Crystal record: CCl2Se4 (Pna21)

This crystal was derived from CBr2Se4 (Pna21) by replacing Br by Cl.

Method
Structure relaxed by HSE06+D3 in the program VASP. Also run on that structure: r2SCAN+rVV10 (our DFT code). Relaxed separately: r2SCAN+D3(BJ) (our DFT code) and the machine-learned potential PET-OMat-S+D3(BJ).

Computing times, on virtual CPUs of a shared AMD EPYC server
Method | k-points | One run
HSE06+D3 (VASP) | 1×4×2 | not given
r2SCAN+D3(BJ) (our DFT code) | 1×5×2 | 2 min on 2 CPUs
r2SCAN+rVV10 (our DFT code) | 1×5×2 | 42 s on 4 CPUs
DD-r2SCANH (VASP) | 1×3×1 | not given
PET-OMat-S+D3(BJ) | n/a | under 1 s on 1 CPU
One run is the wall time to compute the 28-atom cell from scratch, at fixed geometry with those k-points, plus any analysis of its bands, orbitals and charges, which differs between methods. One run of DD-r2SCANH (VASP) leaves out the run for its permittivity. Semilocal runs correct the energies, forces and stresses of HSE06+D3 (VASP) for a coarse k-mesh, and a single run's time leaves them out.

The formation energy's elemental references include diamond-cubic C. HSE06+D3 (VASP): In tests on layered crystals, this functional mostly had a layer's own lattice within 1%, but put the layers 2 to 3% too far apart. The HSE06+D3 k-mesh is coarse, which can put its gap about 0.05 eV off.

Structure
Orthorhombic, Pna21 (No. 33), with a = 20.794 Å, b = 4.398 Å, c = 8.313 Å
C 4a (0.1212, 0.410, 0.746)
Se 4a (0.2995, 0.094, 0.244), 4a (0.1867, 0.619, 0.025), 4a (0.0891, 0.382, 0.950), 4a (0.0790, 0.270, 0.565)
Cl 4a (0.0052, 0.882, 0.237), 4a (0.1712, 0.449, 0.415)

Properties
Band gap (eV): HSE06+D3 gives 2.61, r2SCAN+D3(BJ) gives 1.70, r2SCAN+rVV10 gives 1.88
Formation energy (eV/atom): r2SCAN+D3(BJ) gives 0.009, PET-OMat-S+D3(BJ) gives −0.015
Volume per atom (Å³): HSE06+D3 gives 27.15, r2SCAN+D3(BJ) gives 25.33, PET-OMat-S+D3(BJ) gives 24.93
Bulk modulus (GPa): PET-OMat-S+D3(BJ) gives 12
Harmonic-mean electron mass (m_e): r2SCAN+D3(BJ) gives 0.604
Harmonic-mean hole mass (m_e): r2SCAN+D3(BJ) gives 4.86

In HSE06+D3 the gap is indirect; the conduction edge is mainly Se p.

Stability
At 0 K, PET-OMat-S+D3(BJ) finds no imaginary vibration in a supercell of 56 atoms.